Relaxed structures: In4NPAs2

Hydrostatic pressure was applied to In4NPAs2. The atoms and the lattice relaxed at each pressure.

In4NPAs2 (P3m1), relaxed in r2SCAN (VASP):
{"group": "P3m1", "cell": {"a": 4.088, "c": 13.468}, "sites": [["As", "1c", "2/3", "1/3", 0.422], ["As", "1c", "2/3", "1/3", 0.9495], ["In", "1b", "1/3", "2/3", 0.0271], ["In", "1b", "1/3", "2/3", 0.4976], ["In", "1c", "2/3", "1/3", 0.2255], ["In", "1c", "2/3", "1/3", 0.7541], ["N", "1b", "1/3", "2/3", 0.1881], ["P", "1b", "1/3", "2/3", 0.6872]]}

In4NPAs2 (P3m1), relaxed in PBEsol (VASP):
{"group": "P3m1", "cell": {"a": 4.068, "c": 13.444}, "sites": [["As", "1c", "2/3", "1/3", 0.4215], ["As", "1c", "2/3", "1/3", 0.9492], ["In", "1b", "1/3", "2/3", 0.0278], ["In", "1b", "1/3", "2/3", 0.498], ["In", "1c", "2/3", "1/3", 0.2247], ["In", "1c", "2/3", "1/3", 0.7541], ["N", "1b", "1/3", "2/3", 0.1886], ["P", "1b", "1/3", "2/3", 0.6871]]}

In4NPAs2 (P3m1), at 1 GPa, relaxed in r2SCAN (VASP):
{"group": "P3m1", "cell": {"a": 4.067, "c": 13.416}, "sites": [["As", "1c", "2/3", "1/3", 0.4217], ["As", "1c", "2/3", "1/3", 0.9493], ["In", "1b", "1/3", "2/3", 0.0272], ["In", "1b", "1/3", "2/3", 0.4977], ["In", "1c", "2/3", "1/3", 0.2254], ["In", "1c", "2/3", "1/3", 0.7542], ["N", "1b", "1/3", "2/3", 0.1884], ["P", "1b", "1/3", "2/3", 0.6871]]}

In4NPAs2 (P3m1), at 1 GPa, relaxed in PBEsol (VASP):
{"group": "P3m1", "cell": {"a": 4.047, "c": 13.392}, "sites": [["As", "1c", "2/3", "1/3", 0.4211], ["As", "1c", "2/3", "1/3", 0.9489], ["In", "1b", "1/3", "2/3", 0.028], ["In", "1b", "1/3", "2/3", 0.4981], ["In", "1c", "2/3", "1/3", 0.2246], ["In", "1c", "2/3", "1/3", 0.7542], ["N", "1b", "1/3", "2/3", 0.189], ["P", "1b", "1/3", "2/3", 0.687]]}

In4NPAs2 (P3m1), at 2 GPa, relaxed in r2SCAN (VASP):
{"group": "P3m1", "cell": {"a": 4.048, "c": 13.368}, "sites": [["As", "1c", "2/3", "1/3", 0.4213], ["As", "1c", "2/3", "1/3", 0.9491], ["In", "1b", "1/3", "2/3", 0.0274], ["In", "1b", "1/3", "2/3", 0.4978], ["In", "1c", "2/3", "1/3", 0.2253], ["In", "1c", "2/3", "1/3", 0.7543], ["N", "1b", "1/3", "2/3", 0.1888], ["P", "1b", "1/3", "2/3", 0.687]]}

In4NPAs2 (P3m1), at 2 GPa, relaxed in PBEsol (VASP):
{"group": "P3m1", "cell": {"a": 4.026, "c": 13.344}, "sites": [["As", "1c", "2/3", "1/3", 0.4207], ["As", "1c", "2/3", "1/3", 0.9488], ["In", "1b", "1/3", "2/3", 0.0282], ["In", "1b", "1/3", "2/3", 0.4983], ["In", "1c", "2/3", "1/3", 0.2245], ["In", "1c", "2/3", "1/3", 0.7543], ["N", "1b", "1/3", "2/3", 0.1894], ["P", "1b", "1/3", "2/3", 0.6868]]}

In4NPAs2 (P3m1), at 4 GPa, relaxed in r2SCAN (VASP):
{"group": "P3m1", "cell": {"a": 4.011, "c": 13.282}, "sites": [["As", "1c", "2/3", "1/3", 0.4208], ["As", "1c", "2/3", "1/3", 0.9488], ["In", "1b", "1/3", "2/3", 0.0276], ["In", "1b", "1/3", "2/3", 0.498], ["In", "1c", "2/3", "1/3", 0.2252], ["In", "1c", "2/3", "1/3", 0.7545], ["N", "1b", "1/3", "2/3", 0.1894], ["P", "1b", "1/3", "2/3", 0.6868]]}

In4NPAs2 (P3m1), at 4 GPa, relaxed in PBEsol (VASP):
{"group": "P3m1", "cell": {"a": 3.988, "c": 13.26}, "sites": [["As", "1c", "2/3", "1/3", 0.42], ["As", "1c", "2/3", "1/3", 0.9484], ["In", "1b", "1/3", "2/3", 0.0285], ["In", "1b", "1/3", "2/3", 0.4985], ["In", "1c", "2/3", "1/3", 0.2243], ["In", "1c", "2/3", "1/3", 0.7546], ["N", "1b", "1/3", "2/3", 0.1901], ["P", "1b", "1/3", "2/3", 0.6865]]}
